Relaxed structures: PbF2

Films of PbF2 were cut with (001) or (010) faces. Each has the bulk's composition, and bare surfaces. The in-plane lattice was held at the bulk's, and all atoms relaxed.

The (001) surface of PbF2 (Pnma), 11.5 Å film, relaxed in PBE (Quantum ESPRESSO):
18
Lattice="6.5696 0 0 0 3.9447 0 0 0 23.0812" pbc="T T F"
F 4.994 1.972 6.582
Pb 6.508 0 6.939
F 2.555 0 7.156
F 0.764 1.972 8.164
Pb 3.328 1.972 8.328
F 5.214 0 8.811
F 1.745 0 10.394
Pb 0.048 1.972 10.8
F 3.997 1.972 10.96
F 5.858 0 12.121
Pb 3.237 0 12.281
F 1.54 1.972 12.688
F 4.64 1.972 14.27
Pb 6.527 0 14.753
F 2.521 0 14.917
F 0.73 1.972 15.925
Pb 3.346 1.972 16.142
F 4.86 0 16.499

The (010) surface of PbF2 (Pnma), 7.8 Å film, relaxed in PBE (Quantum ESPRESSO):
24
Lattice="6.5696 0 0 0 7.8183 0 0 0 18.8317" pbc="T T F"
F 1.022 4.443 6.224
F 4.307 7.284 6.224
Pb 3.46 4.772 6.622
Pb 0.175 6.956 6.622
F 1.467 1.312 6.737
F 4.751 2.598 6.737
F 5.462 5.284 7.918
F 2.177 6.443 7.918
Pb 3.533 0.825 7.96
Pb 0.248 3.085 7.96
F 6.014 0.33 8.444
F 2.729 3.58 8.444
F 0.556 4.239 10.387
F 3.841 7.489 10.387
F 1.107 1.375 10.914
F 4.392 2.534 10.914
Pb 3.036 4.734 10.872
Pb 6.321 6.994 10.872
F 5.103 5.221 12.094
F 1.818 6.507 12.094
Pb 3.11 0.863 12.21
Pb 6.394 3.046 12.21
F 5.547 0.534 12.607
F 2.263 3.375 12.607
